Tetragonal Mg3Ag4Al from first principles

This crystal was built from Mg3Pd4Al (I4/mmm) by replacing Pd by Ag.

r2SCAN: meta-GGA DFT (our DFT code), gave the structure
PBEsol: plane-wave DFT (our DFT code), relaxed for itself
PET-MAD-S 1.6: machine-learned potential, relaxed for itself

Computing times, on virtual CPUs of a shared AMD EPYC server
Method | k-points | One run
r2SCAN (our DFT code) | 8×8×8 | 59 s on 1 CPU
r2SCAN (VASP) | 8×8×8 | not given
PBEsol (our DFT code) | 8×8×8 | 36 s on 1 CPU
r2SCAN+SOC (our DFT code) | 8×8×8 | 53 s on 2 CPUs
HSE06 (our DFT code) | 7×7×7 | 32 s on 8 CPUs
PET-MAD-S 1.6 | n/a | under 1 s on 1 CPU
One run is the wall time to compute the 8-atom cell from scratch, at fixed geometry with those k-points, plus any analysis of its bands, orbitals and charges, which differs between methods.

The density of states is a broadened average over interpolated bands, and can be 20% or more from the value at the Fermi level itself.

Property | r2SCAN | PBEsol | PET-MAD-S 1.6
Formation energy (eV/atom) | −0.192 | −0.236 | −0.196
Volume per atom (Å³) | 17.41 | 17.12 | 17.41
Bulk modulus (GPa) | n/a | 82 | 75
Density of states at E_F (states/eV per atom) | 0.21 | 0.22 | n/a
Highest phonon at Γ (cm⁻¹) | n/a | 262 | 260

It has no band gap in r2SCAN. It has none in HSE06 either. The force field EAM has no result, as it relaxes the parent to another structure.

At 0 K, PBEsol finds no imaginary vibration at the zone centre.

The crystal is tetragonal (I4/mmm). Its primitive cell in extended XYZ format, in Å:
8
Lattice="0 -4.6203 0 -4.6203 0 0 2.3101 -2.3101 -6.5262" pbc="T T T"
Mg 0 0 0
Mg -2.31 -2.31 -3.225
Mg 0 -4.62 -3.301
Al -2.31 -2.31 0
Ag -2.31 -4.62 -4.957
Ag 0 -2.31 -1.569
Ag 0 -2.31 -4.957
Ag -2.31 -4.62 -1.569